CaSc2TiP4 (P2/m)

This crystal was built from CaY2HfP4 (P2/m) by replacing Hf by Ti, then replacing Y by Sc.

How was it computed?
We optimised the atoms and lattice with plane-wave r2SCAN in VASP, keeping the symmetry. For comparison we relaxed it with PBEsol (VASP) and the machine-learned potential MACE-MPA-0.

Computing times, on virtual CPUs of a shared Intel Xeon server
Method | k-points | One run
r2SCAN (VASP) | 6×9×6 | not given
r2SCAN (GPAW) | 6×9×6 | 7.9 min on 8 CPUs
PBEsol (VASP) | 6×9×6 | not given
SCAN+rVV10 (VASP) | 6×9×6 | not given
HSE06 (VASP) | 6×8×6 | not given
MACE-MPA-0 | n/a | under 1 s on 1 CPU
PBEsol+DMFT (w2dynamics) | 10×6×6 | not given
One run is the wall time to compute the 8-atom cell from scratch, at fixed geometry with those k-points, plus any analysis of its bands, orbitals and charges, which differs between methods. HSE06 (VASP) takes its exact exchange from every second k-point along each axis. DMFT's k-points and times are for primitive cells, which can have fewer atoms, and one run covers its bands and all the iterations of its loop.

The formation energy's elemental references include orthorhombic P. The density of states is a broadened average over interpolated bands, and can be 20% or more from the value at the Fermi level itself.

Where are the atoms?
The crystal is monoclinic, P2/m (No. 10), with a = 6.496 Å, b = 3.762 Å, c = 6.593 Å, β = 108.9°. Its sites are P 2m (0.244, 0, 0.732), 2n (0.256, 1/2, 0.271); Ca 1a (0, 0, 0); Sc 1e (1/2, 1/2, 0), 1g (1/2, 0, 1/2); Ti 1f (0, 1/2, 1/2).

What does the calculation predict?
Property | r2SCAN | PBEsol | MACE-MPA-0
Formation energy (eV/atom) | −1.389 | −1.260 | −1.206
Volume per atom (Å³) | 19.06 | 18.31 | 19.04
Bulk modulus (GPa) | n/a | n/a | 86
Density of states at E_F (states/eV per atom) | 0.15 | 0.19 | n/a

It has no band gap in r2SCAN, and the states at the Fermi level are mainly Ti d, P p and Sc d. It has none in HSE06 either. Dynamical mean-field theory (PBEsol+DMFT in w2dynamics; U = 3.7 eV and J = 0.57 eV on Ti d; a static U of 2 eV on P p) describes the paramagnet at 600 K. Such results depend on U and J, and some true Mott insulators stay metals. The paramagnet is a Fermi liquid. It has a mass enhancement of 1.1 and no large unscreened d moment.

What is known of its stability?
At 0 K, MACE-MPA-0 finds no imaginary vibration in a supercell of 64 atoms.